Relaxed structures: TaW3MoN5

One point defect at a time was put into TaW3MoN5: W-on-Mo antisite; Mo-on-W antisite (site 1 of 3); O interstitial. The perfect cell has 40 atoms. Its lattice was held, and the atoms relaxed.

A neutral W-on-Mo antisite in TaW3MoN5 (P3m1), 40-atom cell, relaxed in r2SCAN (doubtful: the cells may differ in a second way, such as a distortion that only some of them made, so their differences needn't come from the stated change):
{"group": "P3m1", "cell": {"a": 5.748, "c": 14.391}, "sites": [["Mo", "3d", 0.1537, 0.3074, 0.2991], ["N", "1a", 0, 0, 0.1901], ["N", "1a", 0, 0, 0.4091], ["N", "1a", 0, 0, 0.5991], ["N", "1a", 0, 0, 0.8011], ["N", "1a", 0, 0, 0.9984], ["N", "3d", 0, 0.5, 0.9985], ["N", "3d", 0.0004, 0.5002, 0.8015], ["N", "3d", 0.5001, 0.0003, 0.5992], ["N", "3d", 0.5007, 0.0014, 0.4053], ["N", "3d", 0.501, 0.0021, 0.1963], ["Ta", "1c", "2/3", "1/3", 0.7004], ["Ta", "3d", 0.1665, 0.333, 0.7003], ["W", "1c", "2/3", "1/3", 0.0999], ["W", "1c", "2/3", "1/3", 0.2998], ["W", "1c", "2/3", "1/3", 0.4994], ["W", "1c", "2/3", "1/3", 0.9002], ["W", "3d", 0.1656, 0.3313, 0.9011], ["W", "3d", 0.1664, 0.3328, 0.4999], ["W", "3d", 0.1675, 0.3351, 0.0996]]}

A neutral W-on-Mo antisite in TaW3MoN5 (P3m1), 40-atom cell, relaxed in PBEsol:
{"group": "P3m1", "cell": {"a": 5.725, "c": 14.305}, "sites": [["Mo", "3d", 0.1654, 0.3308, 0.2992], ["N", "1a", 0, 0, 0.1954], ["N", "1a", 0, 0, 0.4053], ["N", "1a", 0, 0, 0.5985], ["N", "1a", 0, 0, 0.8014], ["N", "1a", 0, 0, 0.9997], ["N", "3d", 0.0004, 0.5002, 0.5985], ["N", "3d", 0.0009, 0.5004, 0.9992], ["N", "3d", 0.5001, 0.0002, 0.8015], ["N", "3d", 0.5014, 0.0028, 0.4035], ["N", "3d", 0.5016, 0.0031, 0.1973], ["Ta", "1c", "2/3", "1/3", 0.6999], ["Ta", "3d", 0.1666, 0.3333, 0.6999], ["W", "1c", "2/3", "1/3", 0.1002], ["W", "1c", "2/3", "1/3", 0.2994], ["W", "1c", "2/3", "1/3", 0.4992], ["W", "1c", "2/3", "1/3", 0.9012], ["W", "3d", 0.1661, 0.3322, 0.4985], ["W", "3d", 0.1663, 0.3325, 0.9012], ["W", "3d", 0.1663, 0.3326, 0.1011]]}

A neutral W-on-Mo antisite in TaW3MoN5 (P3m1), 40-atom cell, relaxed in r2SCAN+D3(BJ)-ATM (doubtful: the cells may differ in a second way, such as a distortion that only some of them made, so their differences needn't come from the stated change):
{"group": "P3m1", "cell": {"a": 5.737, "c": 14.382}, "sites": [["Mo", "3d", 0.1541, 0.3082, 0.2992], ["N", "1a", 0, 0, 0.1902], ["N", "1a", 0, 0, 0.4089], ["N", "1a", 0, 0, 0.5991], ["N", "1a", 0, 0, 0.8013], ["N", "1a", 0, 0, 0.9981], ["N", "3d", 0.0002, 0.5001, 0.8015], ["N", "3d", 0.5001, 0.0002, 0.9987], ["N", "3d", 0.5001, 0.0002, 0.5991], ["N", "3d", 0.5006, 0.0013, 0.405], ["N", "3d", 0.5009, 0.0018, 0.1966], ["Ta", "1c", "2/3", "1/3", 0.7003], ["Ta", "3d", 0.1665, 0.3331, 0.7002], ["W", "1c", "2/3", "1/3", 0.1001], ["W", "1c", "2/3", "1/3", 0.2997], ["W", "1c", "2/3", "1/3", 0.4993], ["W", "1c", "2/3", "1/3", 0.9002], ["W", "3d", 0.1662, 0.3324, 0.901], ["W", "3d", 0.1665, 0.333, 0.4999], ["W", "3d", 0.1676, 0.3352, 0.0996]]}

A neutral Mo-on-W antisite (site 1 of 3) in TaW3MoN5 (P3m1), 40-atom cell, relaxed in r2SCAN:
{"group": "P3m1", "cell": {"a": 5.748, "c": 14.391}, "sites": [["Mo", "1c", "2/3", "1/3", 0.2992], ["Mo", "1c", "2/3", "1/3", 0.9012], ["Mo", "3d", 0.1667, 0.3334, 0.2992], ["N", "1a", 0, 0, 0.195], ["N", "1a", 0, 0, 0.4058], ["N", "1a", 0, 0, 0.5984], ["N", "1a", 0, 0, 0.8024], ["N", "1a", 0, 0, 0.9983], ["N", "3d", 0.0003, 0.5001, 0.4059], ["N", "3d", 0.003, 0.5015, 0.0004], ["N", "3d", 0.0032, 0.5016, 0.8007], ["N", "3d", 0.5001, 0.0003, 0.5989], ["N", "3d", 0.5005, 0.001, 0.1944], ["Ta", "1c", "2/3", "1/3", 0.7008], ["Ta", "3d", 0.1669, 0.3338, 0.7001], ["W", "1c", "2/3", "1/3", 0.0995], ["W", "1c", "2/3", "1/3", 0.499], ["W", "3d", 0.1667, 0.3334, 0.4992], ["W", "3d", 0.1667, 0.3335, 0.9011], ["W", "3d", 0.1671, 0.3342, 0.1004]]}

A neutral Mo-on-W antisite (site 1 of 3) in TaW3MoN5 (P3m1), 40-atom cell, relaxed in PBEsol:
{"group": "P3m1", "cell": {"a": 5.725, "c": 14.305}, "sites": [["Mo", "1c", "2/3", "1/3", 0.2991], ["Mo", "1c", "2/3", "1/3", 0.9013], ["Mo", "3d", 0.1667, 0.3334, 0.2992], ["N", "1a", 0, 0, 0.1961], ["N", "1a", 0, 0, 0.4045], ["N", "1a", 0, 0, 0.5981], ["N", "1a", 0, 0, 0.8024], ["N", "1a", 0, 0, 0.9987], ["N", "3d", 0.0003, 0.5001, 0.4046], ["N", "3d", 0.0026, 0.5013, 0.0006], ["N", "3d", 0.0028, 0.5014, 0.8009], ["N", "3d", 0.5001, 0.0003, 0.5985], ["N", "3d", 0.5005, 0.0009, 0.1957], ["Ta", "1c", "2/3", "1/3", 0.7006], ["Ta", "3d", 0.1669, 0.3338, 0.7], ["W", "1c", "2/3", "1/3", 0.1], ["W", "1c", "2/3", "1/3", 0.4985], ["W", "3d", 0.1667, 0.3334, 0.4987], ["W", "3d", 0.1669, 0.3338, 0.9012], ["W", "3d", 0.1671, 0.3342, 0.1008]]}

A neutral Mo-on-W antisite (site 1 of 3) in TaW3MoN5 (P3m1), 40-atom cell, relaxed in r2SCAN+D3(BJ)-ATM:
{"group": "P3m1", "cell": {"a": 5.737, "c": 14.382}, "sites": [["Mo", "1c", "2/3", "1/3", 0.2992], ["Mo", "1c", "2/3", "1/3", 0.9011], ["Mo", "3d", 0.1667, 0.3334, 0.2992], ["N", "1a", 0, 0, 0.1951], ["N", "1a", 0, 0, 0.4057], ["N", "1a", 0, 0, 0.5984], ["N", "1a", 0, 0, 0.8024], ["N", "1a", 0, 0, 0.9984], ["N", "3d", 0.0003, 0.5002, 0.4058], ["N", "3d", 0.003, 0.5015, 0.0004], ["N", "3d", 0.0031, 0.5016, 0.8007], ["N", "3d", 0.5001, 0.0003, 0.5988], ["N", "3d", 0.5005, 0.001, 0.1946], ["Ta", "1c", "2/3", "1/3", 0.7007], ["Ta", "3d", 0.1669, 0.3338, 0.7001], ["W", "1c", "2/3", "1/3", 0.0995], ["W", "1c", "2/3", "1/3", 0.499], ["W", "3d", 0.1667, 0.3334, 0.4992], ["W", "3d", 0.1667, 0.3335, 0.901], ["W", "3d", 0.1671, 0.3342, 0.1004]]}

A neutral O interstitial in TaW3MoN5 (P3m1), 40-atom cell, relaxed in r2SCAN:
{"group": "P3m1", "cell": {"a": 5.748, "c": 14.391}, "sites": [["Mo", "1b", "1/3", "2/3", 0.2977], ["Mo", "3d", 0.3262, 0.1631, 0.298], ["N", "1c", "2/3", "1/3", 0.0038], ["N", "1c", "2/3", "1/3", 0.1934], ["N", "1c", "2/3", "1/3", 0.3876], ["N", "1c", "2/3", "1/3", 0.5506], ["N", "1c", "2/3", "1/3", 0.8133], ["N", "3d", 0.166, 0.3319, 0.198], ["N", "3d", 0.1673, 0.3345, 0.6056], ["N", "3d", 0.1676, 0.3353, 0.8101], ["N", "3d", 0.168, 0.336, 0.0046], ["N", "3d", 0.1732, 0.3464, 0.4019], ["O", "1c", "2/3", "1/3", 0.6429], ["Ta", "1b", "1/3", "2/3", 0.7053], ["Ta", "3d", 0.3211, 0.1606, 0.7129], ["W", "1b", "1/3", "2/3", 0.1049], ["W", "1b", "1/3", "2/3", 0.5016], ["W", "1b", "1/3", "2/3", 0.9081], ["W", "3d", 0.3119, 0.1559, 0.4886], ["W", "3d", 0.3297, 0.1648, 0.9079], ["W", "3d", 0.3333, 0.1667, 0.1025]]}

A neutral O interstitial in TaW3MoN5 (P3m1), 40-atom cell, relaxed in PBEsol:
{"group": "P3m1", "cell": {"a": 5.725, "c": 14.305}, "sites": [["Mo", "1b", "1/3", "2/3", 0.2981], ["Mo", "3d", 0.3287, 0.1643, 0.2979], ["N", "1c", "2/3", "1/3", 0.0045], ["N", "1c", "2/3", "1/3", 0.1958], ["N", "1c", "2/3", "1/3", 0.389], ["N", "1c", "2/3", "1/3", 0.5511], ["N", "1c", "2/3", "1/3", 0.8131], ["N", "3d", 0.1663, 0.3327, 0.1988], ["N", "3d", 0.1667, 0.3335, 0.6043], ["N", "3d", 0.1676, 0.3352, 0.0045], ["N", "3d", 0.1677, 0.3354, 0.8101], ["N", "3d", 0.1724, 0.3447, 0.4004], ["O", "1c", "2/3", "1/3", 0.6434], ["Ta", "1b", "1/3", "2/3", 0.7048], ["Ta", "3d", 0.3205, 0.1603, 0.7129], ["W", "1b", "1/3", "2/3", 0.1048], ["W", "1b", "1/3", "2/3", 0.5003], ["W", "1b", "1/3", "2/3", 0.9081], ["W", "3d", 0.3129, 0.1564, 0.4889], ["W", "3d", 0.3308, 0.1654, 0.9081], ["W", "3d", 0.3334, 0.1667, 0.1031]]}

A neutral O interstitial in TaW3MoN5 (P3m1), 40-atom cell, relaxed in r2SCAN+D3(BJ)-ATM:
{"group": "P3m1", "cell": {"a": 5.737, "c": 14.382}, "sites": [["Mo", "1b", "1/3", "2/3", 0.2977], ["Mo", "3d", 0.3261, 0.1631, 0.298], ["N", "1c", "2/3", "1/3", 0.004], ["N", "1c", "2/3", "1/3", 0.1938], ["N", "1c", "2/3", "1/3", 0.388], ["N", "1c", "2/3", "1/3", 0.5508], ["N", "1c", "2/3", "1/3", 0.8133], ["N", "3d", 0.166, 0.332, 0.198], ["N", "3d", 0.1672, 0.3343, 0.6053], ["N", "3d", 0.1677, 0.3354, 0.8101], ["N", "3d", 0.168, 0.336, 0.0046], ["N", "3d", 0.1731, 0.3463, 0.4016], ["O", "1c", "2/3", "1/3", 0.643], ["Ta", "1b", "1/3", "2/3", 0.7052], ["Ta", "3d", 0.321, 0.1605, 0.7129], ["W", "1b", "1/3", "2/3", 0.1049], ["W", "1b", "1/3", "2/3", 0.5015], ["W", "1b", "1/3", "2/3", 0.908], ["W", "3d", 0.312, 0.156, 0.4887], ["W", "3d", 0.3297, 0.1648, 0.9079], ["W", "3d", 0.3331, 0.1666, 0.1026]]}
